Crystal record: HfTaC2 (P-4m2)

This crystal was derived from SiC (F-43m) by replacing Si by Hf, then replacing 50% of the Hf by Ta in an ordered pattern.

Method
PBEsol: plane-wave DFT (VASP), gave the structure
PET-OMat-S: machine-learned potential, relaxed for itself

Computing times, on virtual CPUs of a shared server
Method | k-points | One run
PBEsol (VASP) | 11×11×8 | 53 s on 1 CPU
r2SCAN+rVV10 (VASP) | 11×11×8 | 3.7 min on 1 CPU
PET-OMat-S | n/a | under 1 s on 1 CPU
One run is the wall time to compute the 4-atom cell from scratch, at fixed geometry with those k-points, plus any analysis of its bands, orbitals and charges, which differs between methods.

The density of states is a broadened average over interpolated bands, and can be 20% or more from the value at the Fermi level itself. The formation energy's elemental references include diamond-cubic C. The k-mesh alone can make changes of about 3% in the density of states, so its trend here is hardly resolved.

Structure
The crystal is tetragonal (P-4m2). Its primitive cell in JSON:
{"lattice_angstrom": [[0.0, 0.0, 3.4464], [-3.4464, 0.0, 0.0], [0.0, -4.9142, 0.0]], "species": ["C", "C", "Ta", "Hf"], "fractional": [[0.0, 0.0, 0.985], [0.5, 0.5, 0.515], [0.0, 0.5, 0.75], [0.5, 0.0, 0.25]]}

Properties
Property | Method and value
Formation energy (eV/atom) | PBEsol gives −0.211, PET-OMat-S gives −0.273
Volume per atom (Å³) | PBEsol gives 14.59, PET-OMat-S gives 14.96
Bulk modulus (GPa) | PBEsol gives 203, PET-OMat-S gives 187
Density of states at E_F (states/eV per atom) | PBEsol gives 0.33
Shear modulus (GPa) | PBEsol gives 70, PET-OMat-S gives 61
Debye temperature from elasticity (K) | PBEsol gives 347, PET-OMat-S gives 324

It has no band gap in PBEsol, and the states at the Fermi level are mainly Ta d and Hf d. Local-orbital vdW-DF in the program SIESTA disagrees on the formation energy, giving −0.453 eV/atom.

Experiment
A sample of this composition has been made, with a cell that fits Fm-3m (Deadmore, 1966).

Stability
At 0 K, PBEsol finds no imaginary vibration at the zone centre.